Orthorhombic Cu2Ni2InSb from first principles

This crystal was derived from Cu4InSb (F-43m) by making a 1 + 1 superlattice of Cu and Ni (001) planes (on the ordered crystal's own axes).

VASP relaxed the cell in r2SCAN, with PBE PAW potentials (Ni, Cu, In_d, Sb), a 500 eV cutoff, Gaussian smearing of 0.1 eV. That geometry also served for WC (GPAW). A copy was also relaxed with PBEsol (Quantum ESPRESSO) and the machine-learned potential MACE-MPA-0.

Computing times, on virtual CPUs of a shared Intel Xeon server
Method | k-points | One run
r2SCAN (VASP) | 11×11×11 | not given
r2SCAN (GPAW) | 11×11×11 | 5.8 min on 8 CPUs
PBEsol (Quantum ESPRESSO) | 11×11×11 | not given
WC (GPAW) | 11×11×11 | 2.5 min on 8 CPUs
LAK (VASP) | 11×11×11 | not given
TASK (VASP) | 11×11×11 | not given
HSE06 (VASP) | 6×6×6 | not given
M06-SX (VASP) | 6×6×6 | not given
MACE-MPA-0 | n/a | under 1 s on 1 CPU
PBEsol+DMFT (w2dynamics) | 10×10×10 | not given
One run is the wall time to compute the 6-atom cell from scratch, at fixed geometry with those k-points, plus any analysis of its bands, orbitals and charges, which differs between methods. DMFT's k-points and times are for primitive cells, which can have fewer atoms, and one run covers its bands and all the iterations of its loop.

A machine-learned potential finds that this structure, once disturbed, distorts and gains at least 23 meV per atom. The properties listed below are for a state with no moment on Ni. The density of states is a broadened average over interpolated bands, and can be 20% or more from the value at the Fermi level itself.

data_Cu2Ni2InSb
_symmetry_space_group_name_H-M 'Imm2'
_symmetry_Int_Tables_number 44
_cell_length_a 4.825
_cell_length_b 5.061
_cell_length_c 7.107
_cell_angle_alpha 90
_cell_angle_beta 90
_cell_angle_gamma 90
loop_
_atom_site_label
_atom_site_fract_x
_atom_site_fract_y
_atom_site_fract_z
Ni1 0 0.2499 0.6247
Cu1 0.2508 0 0.374
In1 0 0 0.0031
Sb1 0 0.5 0.2495

Property | r2SCAN | PBEsol | MACE-MPA-0 | WC
Formation energy (eV/atom) | 0.071 | 0.030 | 0.037 | n/a
Volume per atom (Å³) | 14.46 | 14.23 | 15.04 | n/a
Density of states within 0.4 eV of E_F (states/eV per atom) | 0.59 | 0.64 | n/a | 0.65

It has no band gap in r2SCAN, and the states at the Fermi level are mainly Ni d. Dynamical mean-field theory (PBEsol+DMFT in w2dynamics; U = 8.5 eV and J = 0.93 eV on Ni d; a static U of 2 eV on Sb p) describes the paramagnet at 600 K. Such results depend on U and J, and some true Mott insulators stay metals. The paramagnet is a Fermi liquid. It has a mass enhancement of 1.4 and no large unscreened d moment.

At 0 K, MACE-MPA-0 finds it unstable, with imaginary vibration at the zone centre (down to 32i cm⁻¹). In r2SCAN it is unstable against its elements.